Relaxed structures: HfTa3C2As2

One point defect at a time was put into HfTa3C2As2: C vacancy (next to 6 Ta); C vacancy (next to 3 Hf and 3 Ta). The perfect cell has 32 atoms. Its lattice was held, and the atoms relaxed.

HfTa3C2As2 (P3m1), relaxed in r2SCAN+SOC:
{"group": "P3m1", "cell": {"a": 3.346, "c": 11.959}, "sites": [["As", "1a", 0, 0, 0.3476], ["As", "1b", "1/3", "2/3", 0.838], ["C", "1c", "2/3", "1/3", 0.1012], ["C", "1c", "2/3", "1/3", 0.5939], ["Hf", "1a", 0, 0, 0.9996], ["Ta", "1a", 0, 0, 0.6874], ["Ta", "1b", "1/3", "2/3", 0.1957], ["Ta", "1b", "1/3", "2/3", 0.5013]]}

A neutral C vacancy (next to 6 Ta) in HfTa3C2As2 (P3m1), 32-atom cell, relaxed in r2SCAN:
{"group": "P3m1", "cell": {"a": 6.696, "c": 11.96}, "sites": [["As", "1b", "1/3", "2/3", 0.1665], ["As", "1c", "2/3", "1/3", 0.6483], ["As", "3d", 0.1664, 0.3328, 0.6523], ["As", "3d", 0.3323, 0.1661, 0.1619], ["C", "1a", 0, 0, 0.8986], ["C", "3d", 0, 0.5, 0.4056], ["C", "3d", 0.5002, 0.0004, 0.8988], ["Hf", "1c", "2/3", "1/3", 0.9998], ["Hf", "3d", 0.1666, 0.3333, 0.0016], ["Ta", "1b", "1/3", "2/3", 0.4991], ["Ta", "1b", "1/3", "2/3", 0.8047], ["Ta", "1c", "2/3", "1/3", 0.3118], ["Ta", "3d", 0.1643, 0.3286, 0.3119], ["Ta", "3d", 0.3305, 0.1653, 0.5003], ["Ta", "3d", 0.3323, 0.1661, 0.803]]}

A neutral C vacancy (next to 6 Ta) in HfTa3C2As2 (P3m1), 32-atom cell, relaxed in PBEsol:
{"group": "P3m1", "cell": {"a": 6.626, "c": 11.983}, "sites": [["As", "1b", "1/3", "2/3", 0.1662], ["As", "1c", "2/3", "1/3", 0.6482], ["As", "3d", 0.1663, 0.3325, 0.6523], ["As", "3d", 0.3319, 0.1659, 0.1616], ["C", "1a", 0, 0, 0.8983], ["C", "3d", 0, 0.5, 0.4057], ["C", "3d", 0.5002, 0.0004, 0.8987], ["Hf", "1c", "2/3", "1/3", 0], ["Hf", "3d", 0.1666, 0.3332, 0.0012], ["Ta", "1b", "1/3", "2/3", 0.4993], ["Ta", "1b", "1/3", "2/3", 0.8047], ["Ta", "1c", "2/3", "1/3", 0.312], ["Ta", "3d", 0.1655, 0.3309, 0.3117], ["Ta", "3d", 0.3322, 0.1661, 0.5007], ["Ta", "3d", 0.3326, 0.1663, 0.8036]]}

A neutral C vacancy (next to 6 Ta) in HfTa3C2As2 (P3m1), 32-atom cell, relaxed in r2SCAN+SOC:
{"group": "P3m1", "cell": {"a": 6.693, "c": 11.959}, "sites": [["As", "1b", "1/3", "2/3", 0.1663], ["As", "1c", "2/3", "1/3", 0.6483], ["As", "3d", 0.1664, 0.3328, 0.6523], ["As", "3d", 0.3324, 0.1662, 0.1618], ["C", "1a", 0, 0, 0.8987], ["C", "3d", 0.0001, 0.5001, 0.4056], ["C", "3d", 0.5002, 0.0004, 0.8989], ["Hf", "1c", "2/3", "1/3", 0.9999], ["Hf", "3d", 0.1667, 0.3333, 0.0016], ["Ta", "1b", "1/3", "2/3", 0.499], ["Ta", "1b", "1/3", "2/3", 0.8047], ["Ta", "1c", "2/3", "1/3", 0.3119], ["Ta", "3d", 0.1644, 0.3287, 0.3118], ["Ta", "3d", 0.3309, 0.1655, 0.5004], ["Ta", "3d", 0.3325, 0.1662, 0.8031]]}

A neutral C vacancy (next to 3 Hf and 3 Ta) in HfTa3C2As2 (P3m1), 32-atom cell, relaxed in r2SCAN:
{"group": "P3m1", "cell": {"a": 6.696, "c": 11.96}, "sites": [["As", "1a", 0, 0, 0.6548], ["As", "1c", "2/3", "1/3", 0.1593], ["As", "3d", 0.001, 0.5005, 0.6526], ["As", "3d", 0.1671, 0.3342, 0.1625], ["C", "1b", "1/3", "2/3", 0.4056], ["C", "3d", 0.3327, 0.1664, 0.4064], ["C", "3d", 0.335, 0.1675, 0.8989], ["Hf", "1a", 0, 0, 0.0024], ["Hf", "3d", 0.5008, 0.0016, 0.0018], ["Ta", "1a", 0, 0, 0.3143], ["Ta", "1c", "2/3", "1/3", 0.4975], ["Ta", "1c", "2/3", "1/3", 0.8044], ["Ta", "3d", 0.1626, 0.3252, 0.801], ["Ta", "3d", 0.1676, 0.3352, 0.4992], ["Ta", "3d", 0.5001, 0.0001, 0.3123]]}

A neutral C vacancy (next to 3 Hf and 3 Ta) in HfTa3C2As2 (P3m1), 32-atom cell, relaxed in PBEsol:
{"group": "P3m1", "cell": {"a": 6.626, "c": 11.983}, "sites": [["As", "1b", "1/3", "2/3", 0.1591], ["As", "1c", "2/3", "1/3", 0.6547], ["As", "3d", 0.166, 0.3321, 0.6527], ["As", "3d", 0.3324, 0.1662, 0.162], ["C", "1a", 0, 0, 0.4057], ["C", "3d", 0.0016, 0.5008, 0.8989], ["C", "3d", 0.5002, 0.0004, 0.4063], ["Hf", "1c", "2/3", "1/3", 0.0018], ["Hf", "3d", 0.1676, 0.3352, 0.0017], ["Ta", "1b", "1/3", "2/3", 0.4983], ["Ta", "1b", "1/3", "2/3", 0.8049], ["Ta", "1c", "2/3", "1/3", 0.3139], ["Ta", "3d", 0.1668, 0.3336, 0.3122], ["Ta", "3d", 0.3319, 0.1659, 0.4994], ["Ta", "3d", 0.341, 0.1705, 0.8015]]}

A neutral C vacancy (next to 3 Hf and 3 Ta) in HfTa3C2As2 (P3m1), 32-atom cell, relaxed in r2SCAN+SOC:
{"group": "P3m1", "cell": {"a": 6.693, "c": 11.959}, "sites": [["As", "1b", "1/3", "2/3", 0.1592], ["As", "1c", "2/3", "1/3", 0.6549], ["As", "3d", 0.1662, 0.3323, 0.6527], ["As", "3d", 0.3323, 0.1662, 0.1623], ["C", "1a", 0, 0, 0.4056], ["C", "3d", 0.0014, 0.5007, 0.899], ["C", "3d", 0.5003, 0.0005, 0.4062], ["Hf", "1c", "2/3", "1/3", 0.0023], ["Hf", "3d", 0.1676, 0.3352, 0.0019], ["Ta", "1b", "1/3", "2/3", 0.4975], ["Ta", "1b", "1/3", "2/3", 0.8044], ["Ta", "1c", "2/3", "1/3", 0.3142], ["Ta", "3d", 0.1667, 0.3333, 0.3123], ["Ta", "3d", 0.3316, 0.1658, 0.4992], ["Ta", "3d", 0.3414, 0.1707, 0.8012]]}
